Relaxed structures: Sc4Au2AgGa

One point defect at a time was put into Sc4Au2AgGa: Ag vacancy; Ga-on-Ag antisite. The perfect cell has 32 atoms. Its lattice was held, and the atoms relaxed.

Sc4Au2AgGa (R-3m), relaxed in r2SCAN+D3(BJ)-ATM+SOC:
{"group": "R-3m", "cell": {"a": 4.758, "c": 23.344}, "sites": [["Ag", "3a", 0, 0, 0], ["Au", "6c", 0, 0, 0.2513], ["Ga", "3b", 0, 0, 0.5], ["Sc", "6c", 0, 0, 0.1262], ["Sc", "6c", 0, 0, 0.3761]]}

A neutral Ag vacancy in Sc4Au2AgGa (R-3m), 32-atom cell, relaxed in r2SCAN:
{"group": "R-3m", "cell": {"a": 9.567, "c": 23.468}, "sites": [["Ag", "9e", 0, 0.5, 0], ["Au", "6c", 0, 0, 0.2542], ["Au", "18h", 0.002, 0.501, 0.7488], ["Ga", "3b", 0, 0, 0.5], ["Ga", "9d", 0, 0.5, 0.5], ["Sc", "6c", 0, 0, 0.1243], ["Sc", "6c", 0, 0, 0.3763], ["Sc", "18h", 0.0021, 0.5011, 0.874], ["Sc", "18h", 0.0068, 0.5034, 0.6247]]}

A neutral Ag vacancy in Sc4Au2AgGa (R-3m), 32-atom cell, relaxed in PBEsol:
{"group": "R-3m", "cell": {"a": 9.488, "c": 23.249}, "sites": [["Ag", "9e", 0, 0.5, 0], ["Au", "6c", 0, 0, 0.2507], ["Au", "18h", 0.0015, 0.5007, 0.2495], ["Ga", "3b", 0, 0, 0.5], ["Ga", "9d", 0, 0.5, 0.5], ["Sc", "6c", 0, 0, 0.1233], ["Sc", "6c", 0, 0, 0.3752], ["Sc", "18h", 0.0019, 0.501, 0.8745], ["Sc", "18h", 0.0074, 0.5037, 0.625]]}

A neutral Ag vacancy in Sc4Au2AgGa (R-3m), 32-atom cell, relaxed in r2SCAN+D3(BJ)-ATM+SOC:
{"group": "R-3m", "cell": {"a": 9.517, "c": 23.344}, "sites": [["Ag", "9e", 0, 0.5, 0], ["Au", "6c", 0, 0, 0.2534], ["Au", "18h", 0.0015, 0.5008, 0.7492], ["Ga", "3b", 0, 0, 0.5], ["Ga", "9d", 0, 0.5, 0.5], ["Sc", "6c", 0, 0, 0.1239], ["Sc", "6c", 0, 0, 0.376], ["Sc", "18h", 0.0022, 0.5011, 0.8741], ["Sc", "18h", 0.0074, 0.5037, 0.6249]]}

A neutral Ga-on-Ag antisite in Sc4Au2AgGa (R-3m), 32-atom cell, relaxed in r2SCAN:
{"group": "R-3m", "cell": {"a": 9.567, "c": 23.468}, "sites": [["Ag", "9e", 0, 0.5, 0], ["Au", "6c", 0, 0, 0.252], ["Au", "18h", 0.0038, 0.5019, 0.2519], ["Ga", "3a", 0, 0, 0], ["Ga", "3b", 0, 0, 0.5], ["Ga", "9d", 0, 0.5, 0.5], ["Sc", "6c", 0, 0, 0.1253], ["Sc", "6c", 0, 0, 0.3757], ["Sc", "18h", 0.0009, 0.5005, 0.8738], ["Sc", "18h", 0.0021, 0.5011, 0.624]]}

A neutral Ga-on-Ag antisite in Sc4Au2AgGa (R-3m), 32-atom cell, relaxed in PBEsol:
{"group": "R-3m", "cell": {"a": 9.488, "c": 23.249}, "sites": [["Ag", "9e", 0, 0.5, 0], ["Au", "6c", 0, 0, 0.2506], ["Au", "18h", 0.0005, 0.5003, 0.2501], ["Ga", "3a", 0, 0, 0], ["Ga", "3b", 0, 0, 0.5], ["Ga", "9d", 0, 0.5, 0.5], ["Sc", "6c", 0, 0, 0.1253], ["Sc", "6c", 0, 0, 0.3756], ["Sc", "18h", 0.0007, 0.5004, 0.8743], ["Sc", "18h", 0.0016, 0.5008, 0.6244]]}

A neutral Ga-on-Ag antisite in Sc4Au2AgGa (R-3m), 32-atom cell, relaxed in r2SCAN+D3(BJ)-ATM+SOC:
{"group": "R-3m", "cell": {"a": 9.517, "c": 23.344}, "sites": [["Ag", "9e", 0, 0.5, 0], ["Au", "6c", 0, 0, 0.2512], ["Au", "18h", 0.0032, 0.5016, 0.2515], ["Ga", "3a", 0, 0, 0], ["Ga", "3b", 0, 0, 0.5], ["Ga", "9d", 0, 0.5, 0.5], ["Sc", "6c", 0, 0, 0.1252], ["Sc", "6c", 0, 0, 0.3756], ["Sc", "18h", 0.0007, 0.5003, 0.8739], ["Sc", "18h", 0.002, 0.501, 0.6241]]}
